Computed properties of KNa2Cu3P2 (R-3m)

The starting structure is a calculated one, made by putting other elements into a structure from the Materials Project or the Crystallography Open Database and relaxing it with the learned potential PET-OMat.

Structure relaxed by r2SCAN in our DFT code. Relaxed separately: the hybrid HSE06 (our DFT code), PBEsol (our DFT code) and the machine-learned potential PET-OMAD-S.

Computing times, on virtual CPUs of a shared Intel Xeon server
Method | k-points | One run
r2SCAN (our DFT code) | 8×8×8 | 4.6 min on 1 CPU
PBEsol (our DFT code) | 8×8×8 | 1.7 min on 1 CPU
r2SCAN+rVV10 (our DFT code) | 8×8×8 | 2.2 min on 1 CPU
TASK (GPAW) | 8×8×8 | not given
HSE06 (our DFT code) | 8×8×8 | 2.1 min on 12 CPUs
Hartree-Fock (our DFT code) | 3×3×3 | 4.6 min on 1 CPU
PET-OMAD-S | n/a | under 1 s on 1 CPU
One run is the wall time to compute the 8-atom cell from scratch, at fixed geometry with those k-points, plus any analysis of its bands, orbitals and charges, which differs between methods. Semilocal runs correct the energies, forces and stresses of Hartree-Fock (our DFT code) for a coarse k-mesh, and a single run's time leaves them out.

The formation energy's elemental references include orthorhombic P.

Trigonal, R-3m (No. 166, hexagonal axes), with a = 5.264 Å, c = 19.447 Å
Na 6c (0, 0, 0.4100)
P 6c (0, 0, 0.2514)
K 3a (0, 0, 0)
Cu 9d (0, 1/2, 1/2)

At 0 K, r2SCAN finds no imaginary vibration at the zone centre.

Property | Method and value
Band gap (eV) | r2SCAN gives 0.73, HSE06 gives 1.36, PBEsol gives 0.51
Formation energy (eV/atom) | r2SCAN gives −0.438, HSE06 gives −0.424, PBEsol gives −0.334, PET-OMAD-S gives −0.333
Volume per atom (Å³) | r2SCAN gives 19.44, HSE06 gives 20.10, PBEsol gives 19.08, PET-OMAD-S gives 19.05
Bulk modulus (GPa) | PBEsol gives 39, PET-OMAD-S gives 37
Harmonic-mean electron mass (m_e) | HSE06 gives 0.331
Harmonic-mean hole mass (m_e) | r2SCAN gives 0.33, HSE06 gives 0.46, PBEsol gives 0.27
Shear modulus (GPa) | PBEsol gives 24, PET-OMAD-S gives 24

In r2SCAN the gap is direct; the valence edge is mainly P p and Cu d. Hartree-Fock typically makes a semiconductor's gap 5.9 eV too wide. Hartree-Fock in our DFT code disagrees on the band gap, giving 7.12 eV. r2SCAN+rVV10 in our DFT code disagrees on the harmonic-mean electron mass, giving 0.189 m_e.